Crystal record: B4AsBi3 (I-42m)

B4AsBi3 was derived from Ga4AsSb3 (I-42m) by replacing Sb by Bi, then replacing Ga by B.

Method
The geometry is from r2SCAN (our DFT code, 500 eV cutoff) under symmetry constraints. Values from the hybrid HSE06 (our DFT code), PBEsol (our DFT code) and the machine-learned potential PET-OMAD-S follow a separate relaxation.

Computing times, on virtual CPUs of a shared AMD EPYC server
Method | k-points | One run
r2SCAN (our DFT code) | 8×8×8 | 75 s on 1 CPU
PBEsol (our DFT code) | 8×8×8 | 53 s on 1 CPU
LAK (VASP) | 8×8×8 | not given
HSE06 (our DFT code) | 8×8×8 | 75 s on 8 CPUs
PET-OMAD-S | n/a | under 1 s on 1 CPU
One run is the wall time to compute the 8-atom cell from scratch, at fixed geometry with those k-points, plus any analysis of its bands, orbitals and charges, which differs between methods.

Spin-orbit coupling is left out of the properties listed below, though the crystal holds Bi.

Properties
Band gap (eV): r2SCAN gives 0.76, HSE06 gives 1.12, PBEsol gives 0.55
Formation energy (eV/atom): r2SCAN gives 0.592, HSE06 gives 0.595, PBEsol gives 0.622, PET-OMAD-S gives 0.645
Volume per atom (Å³): r2SCAN gives 18.67, HSE06 gives 18.34, PBEsol gives 18.35, PET-OMAD-S gives 18.32
Bulk modulus (GPa): PBEsol gives 94, PET-OMAD-S gives 87
Harmonic-mean electron mass (m_e): r2SCAN gives 0.289, HSE06 gives 0.277, PBEsol gives 0.291
Harmonic-mean hole mass (m_e): r2SCAN gives 0.14, HSE06 gives 0.17, PBEsol gives 0.15
Shear modulus (GPa): PBEsol gives 75, PET-OMAD-S gives 54

In r2SCAN the gap is indirect; the valence edge is mainly B p and Bi p.

Stability
At 0 K, r2SCAN finds no imaginary vibration at the zone centre. In r2SCAN it is unstable against its elements.

Structure
The crystal is tetragonal (I-42m). Its primitive cell in fractional coordinates:
a, b, c = 6.491, 6.491, 6.491 Å; α, β, γ = 131.71°, 131.71°, 70.69°
B 0.1574 0.6088 0
B 0.3912 0.3912 0.5485
B 0.6088 0.1574 0
B 0.8426 0.8426 0.4515
As 0.5 0.5 0
Bi 0 0 0
Bi 0.25 0.75 0.5
Bi 0.75 0.25 0.5

Bi has 4 B at 2.35 to 2.40 Å.